Relaxed structures: Sc2Ge2Te5

The amount of Sb in Sc2Ge2Te5 was varied, by putting it in place of one Te atom (next to 3 Ge and 3 Sc) in cells of 36 and 9 atoms. In each cell the atoms and the lattice relaxed.

Sb substituting for Te (next to 3 Ge and 3 Sc) in Sc2Ge2Te5 (P-3m1), 5% Sb, relaxed in r2SCAN+rVV10 (VASP):
{"group": "P3m1", "cell": {"a": 8.303, "c": 17.129}, "sites": [["Ge", "1a", 0, 0, 0.1051], ["Ge", "1c", "2/3", "1/3", 0.9056], ["Ge", "3d", 0.0091, 0.5045, 0.0966], ["Ge", "3d", 0.1577, 0.3155, 0.8929], ["Sb", "1a", 0, 0, 0.7984], ["Sc", "1b", "1/3", "2/3", 0.3167], ["Sc", "1b", "1/3", "2/3", 0.6863], ["Sc", "3d", 0.3353, 0.1677, 0.6856], ["Sc", "3d", 0.3373, 0.1687, 0.3146], ["Te", "1a", 0, 0, 0.4013], ["Te", "1b", "1/3", "2/3", 0.0019], ["Te", "1c", "2/3", "1/3", 0.2052], ["Te", "1c", "2/3", "1/3", 0.596], ["Te", "3d", 0.0004, 0.5002, 0.4047], ["Te", "3d", 0.1667, 0.3334, 0.5978], ["Te", "3d", 0.1671, 0.3342, 0.2039], ["Te", "3d", 0.3321, 0.1661, 0.0007], ["Te", "3d", 0.5, 0, 0.7978]]}

Sb substituting for Te (next to 3 Ge and 3 Sc) in Sc2Ge2Te5 (P-3m1), 5% Sb, relaxed in rev-vdW-DF2 (VASP):
{"group": "P3m1", "cell": {"a": 8.305, "c": 17.087}, "sites": [["Ge", "1a", 0, 0, 0.106], ["Ge", "1c", "2/3", "1/3", 0.9034], ["Ge", "3d", 0.0088, 0.5044, 0.0984], ["Ge", "3d", 0.1582, 0.3163, 0.8916], ["Sb", "1a", 0, 0, 0.7948], ["Sc", "1b", "1/3", "2/3", 0.3188], ["Sc", "1b", "1/3", "2/3", 0.684], ["Sc", "3d", 0.3354, 0.1677, 0.6835], ["Sc", "3d", 0.3373, 0.1686, 0.3168], ["Te", "1a", 0, 0, 0.4041], ["Te", "1b", "1/3", "2/3", 0.0013], ["Te", "1c", "2/3", "1/3", 0.2078], ["Te", "1c", "2/3", "1/3", 0.5932], ["Te", "3d", 0.0003, 0.5002, 0.4076], ["Te", "3d", 0.1667, 0.3334, 0.595], ["Te", "3d", 0.1672, 0.3345, 0.2072], ["Te", "3d", 0.3316, 0.1658, 0.0007], ["Te", "3d", 0.5001, 0.0002, 0.7946]]}

Sb substituting for Te (next to 3 Ge and 3 Sc) in Sc2Ge2Te5 (P-3m1), 20% Sb, relaxed in r2SCAN+rVV10 (VASP):
9
Lattice="2.0426 -3.5378 0 2.0426 3.5378 0 0 0 17.5868" pbc="T T T"
Te 0 0 0.124
Ge 2.043 1.179 1.676
Te 2.043 -1.179 3.756
Sc 0 0 5.569
Te 2.043 1.179 7.203
Te 2.043 -1.179 10.493
Sc 0 0 12.044
Sb 2.043 1.179 14.04
Ge 2.043 -1.179 15.442

Sb substituting for Te (next to 3 Ge and 3 Sc) in Sc2Ge2Te5 (P-3m1), 20% Sb, relaxed in rev-vdW-DF2 (VASP):
9
Lattice="2.0402 -3.5337 0 2.0402 3.5337 0 0 0 17.509" pbc="T T T"
Te 0 0 0.078
Ge 2.04 1.178 1.672
Te 2.04 -1.178 3.79
Sc 0 0 5.584
Te 2.04 1.178 7.239
Te 2.04 -1.178 10.394
Sc 0 0 11.975
Sb 2.04 1.178 13.904
Ge 2.04 -1.178 15.398
